Relaxed structures: NbZrO4

In strained NbZrO4, one Nb atom in 4 was replaced by Si, Sc or In. All runs used one cell of 24 atoms, in which the atoms and the lattice normal to the strained plane relaxed.

NbZrO4 (P-4m2), under -2.4% of biaxial strain in the (001) plane, relaxed in PBEsol (VASP):
{"group": "P-4m2", "cell": {"a": 3.473, "c": 5.13}, "sites": [["Nb", "1c", 0.5, 0.5, 0.5], ["O", "2g", 0, 0.5, 0.2998], ["O", "2g", 0, 0.5, 0.7869], ["Zr", "1a", 0, 0, 0]]}

Si substituting for Nb in NbZrO4 (P-4m2), under -2.4% of biaxial strain in the (001) plane, 1 in 4, relaxed in PBEsol (VASP):
{"group": "I-4m2", "cell": {"a": 6.946, "c": 10.183}, "sites": [["Nb", "2d", 0, 0.5, 0.75], ["Nb", "4e", 0, 0, 0.2445], ["O", "8i", 0, 0.1963, 0.1014], ["O", "8i", 0, 0.203, 0.6097], ["O", "8i", 0, 0.2844, 0.8624], ["O", "8i", 0, 0.3055, 0.3488], ["Si", "2c", 0, 0.5, 0.25], ["Zr", "8g", 0.2491, 0.2491, 0]]}

Sc substituting for Nb in NbZrO4 (P-4m2), under -2.4% of biaxial strain in the (001) plane, 1 in 4, relaxed in PBEsol (VASP):
{"group": "I-4m2", "cell": {"a": 6.946, "c": 10.366}, "sites": [["Nb", "2d", 0, 0.5, 0.75], ["Nb", "4e", 0, 0, 0.2488], ["O", "8i", 0, 0.2314, 0.3539], ["O", "8i", 0, 0.2391, 0.8449], ["O", "8i", 0, 0.2591, 0.1026], ["O", "8i", 0, 0.2785, 0.6039], ["Sc", "2c", 0, 0.5, 0.25], ["Zr", "8g", 0.2494, 0.2494, 0.5]]}

In substituting for Nb in NbZrO4 (P-4m2), under -2.4% of biaxial strain in the (001) plane, 1 in 4, relaxed in PBEsol (VASP):
{"group": "I-4m2", "cell": {"a": 6.946, "c": 10.516}, "sites": [["In", "2c", 0, 0.5, 0.25], ["Nb", "2d", 0, 0.5, 0.75], ["Nb", "4e", 0, 0, 0.2479], ["O", "8i", 0, 0.2212, 0.3584], ["O", "8i", 0, 0.2402, 0.8399], ["O", "8i", 0, 0.2518, 0.1014], ["O", "8i", 0, 0.2906, 0.6008], ["Zr", "8g", 0.249, 0.249, 0.5]]}
